Tetragonal Au4Al5Zn3 from first principles

Au4Al5Zn3 was built from AuGa2 (Fm-3m) by replacing 62.5% of the Ga by Al in an ordered pattern, then rearranging the Al and Ga atoms into a pattern of space group P-42m, then replacing Ga by Zn.

The geometry is from PBE (420 eV cutoff) under symmetry constraints. Values from the machine-learned potential PET-OMat-S follow a separate relaxation.

Computing times, on virtual CPUs of a shared Intel Xeon (Granite Rapids) server
Method | k-points | One run
PBE | 5×5×5 | 72 s on 1 CPU
r2SCAN+SOC | 5×5×5 | 5.2 min on 2 CPUs
PET-OMat-S | n/a | under 1 s on 1 CPU
One run is the wall time to compute the 12-atom cell from scratch, at fixed geometry with those k-points, plus any analysis of its bands, orbitals and charges, which differs between methods.

The density of states is a broadened average over interpolated bands, and can be 20% or more from the value at the Fermi level itself.

Property | PBE | PET-OMat-S
Formation energy (eV/atom) | −0.326 | −0.319
Volume per atom (Å³) | 18.73 | 18.76
Bulk modulus (GPa) | n/a | 87
Density of states within 0.4 eV of E_F (states/eV per atom) | 0.35 | n/a

It has no band gap in PBE.

At 0 K, PET-OMat-S finds no imaginary vibration at the zone centre.

The crystal is tetragonal (P-42m). Its primitive cell in JSON:
{"lattice_angstrom": [[0.0, -5.9941, 0.0], [-6.124, 0.0, 0.0], [0.0, 0.0, -6.124]], "species": ["Al", "Al", "Al", "Al", "Al", "Zn", "Zn", "Zn", "Au", "Au", "Au", "Au"], "fractional": [[0.75, 0.75, 0.75], [0.25, 0.75, 0.25], [0.25, 0.25, 0.75], [0.25, 0.25, 0.25], [0.25, 0.75, 0.75], [0.75, 0.25, 0.25], [0.75, 0.25, 0.75], [0.75, 0.75, 0.25], [0.0102, 0.9969, 0.9969], [0.4898, 0.9969, 0.5031], [0.4898, 0.5031, 0.9969], [0.0102, 0.5031, 0.5031]]}